Rh2PtNi (P3m1)

Rh2PtNi was derived from Ru2PtNi (P3m1; itself made from Ru by substitution) by replacing Ru by Rh.

How was it computed?
VASP relaxed the cell in PBEsol, with PBE PAW potentials (Ni, Rh_pv, Pt), a 450 eV cutoff, Gaussian smearing of 0.1 eV. That geometry also served for LDA (GPAW). A copy was also relaxed with the machine-learned potential PET-OMat-S.

Computing times, on virtual CPUs of a shared Intel Xeon server
Method | k-points | One run
PBEsol (VASP) | 15×15×4 | not given
LDA (GPAW) | 15×15×4 | 3.2 min on 6 CPUs
PET-OMat-S | n/a | under 1 s on 1 CPU
One run is the wall time to compute the 4-atom cell from scratch, at fixed geometry with those k-points, plus any analysis of its bands, orbitals and charges, which differs between methods.

Bulk Rh2PtNi was computed with parallel spins. At its relaxed geometry under PBEsol, the lower of two antiparallel starts ends within 15 meV per magnetic atom, so the true order is left open.

Where are the atoms?
data_Rh2PtNi
_symmetry_space_group_name_H-M 'P3m1'
_symmetry_Int_Tables_number 156
_cell_length_a 2.679
_cell_length_b 2.679
_cell_length_c 8.564
_cell_angle_alpha 90
_cell_angle_beta 90
_cell_angle_gamma 120
loop_
_atom_site_label
_atom_site_fract_x
_atom_site_fract_y
_atom_site_fract_z
Ni1 0.6667 0.3333 0.3811
Rh1 0.3333 0.6667 0.6164
Rh2 0.6667 0.3333 0.8673
Pt1 0.3333 0.6667 0.1352

What does the calculation predict?
Property | PBEsol | PET-OMat-S | LDA
Formation energy (eV/atom) | 0.057 | 0.038 | n/a
Spin moment per atom (μB) | 0.25 | n/a | 0.17
Volume per atom (Å³) | 13.31 | 13.86 | n/a
Bulk modulus (GPa) | n/a | 227 | n/a

It has no band gap in PBEsol, and the states at the Fermi level are mainly Rh d and Ni d. In Quantum ESPRESSO, PBEsol gives a spin moment per atom of 0.33 μB.

What is known of its stability?
At 0 K, PET-OMat-S finds no imaginary vibration in a supercell of 64 atoms. In PBEsol it is unstable against its elements.